Relaxed structures: CdSnP2

In CdSnP2, one Sn atom in 7 was replaced by In, Sb or Bi. All runs used one cell of 28 atoms, in which the atoms and the lattice relaxed.

In substituting for Sn in CdSnP2 (R3m), 1 in 7, relaxed in PBE (VASP):
{"group": "R3", "cell": {"a": 11.116, "c": 20.71}, "sites": [["Cd", "3a", 0, 0, 0.4929], ["Cd", "9b", 0.0464, 0.2366, 0.1599], ["Cd", "9b", 0.1412, 0.7149, 0.4944], ["In", "3a", 0, 0, 0.0076], ["P", "3a", 0, 0, 0.1282], ["P", "3a", 0, 0, 0.6231], ["P", "9b", 0.0461, 0.2389, 0.2897], ["P", "9b", 0.0475, 0.2369, 0.7937], ["P", "9b", 0.141, 0.715, 0.6229], ["P", "9b", 0.1438, 0.7156, 0.1258], ["Sn", "9b", 0.0499, 0.2386, 0.6737], ["Sn", "9b", 0.1405, 0.7126, 0.006]]}

Sb substituting for Sn in CdSnP2 (R3m), 1 in 7, relaxed in PBE (VASP):
{"group": "R3", "cell": {"a": 11.25, "c": 20.453}, "sites": [["Cd", "3a", 0, 0, 0.5072], ["Cd", "9b", 0.048, 0.8092, 0.1739], ["Cd", "9b", 0.1423, 0.4279, 0.5092], ["P", "3a", 0, 0, 0.3764], ["P", "3a", 0, 0, 0.8754], ["P", "9b", 0.0472, 0.8097, 0.5384], ["P", "9b", 0.0505, 0.8017, 0.0428], ["P", "9b", 0.1409, 0.4305, 0.3771], ["P", "9b", 0.1435, 0.4293, 0.8714], ["Sb", "3a", 0, 0, 0.9968], ["Sn", "9b", 0.0429, 0.8084, 0.6594], ["Sn", "9b", 0.1432, 0.4314, 0.9925]]}

Bi substituting for Sn in CdSnP2 (R3m), 1 in 7, relaxed in PBE (VASP):
{"group": "R3", "cell": {"a": 11.248, "c": 20.575}, "sites": [["Bi", "3a", 0, 0, 0.0003], ["Cd", "3a", 0, 0, 0.5061], ["Cd", "9b", 0.0485, 0.8067, 0.1729], ["Cd", "9b", 0.1423, 0.4288, 0.5087], ["P", "3a", 0, 0, 0.3757], ["P", "3a", 0, 0, 0.8726], ["P", "9b", 0.0485, 0.8114, 0.5398], ["P", "9b", 0.0537, 0.791, 0.0437], ["P", "9b", 0.1379, 0.4304, 0.377], ["P", "9b", 0.1445, 0.4307, 0.8709], ["Sn", "9b", 0.0391, 0.807, 0.6603], ["Sn", "9b", 0.1448, 0.4334, 0.9918]]}
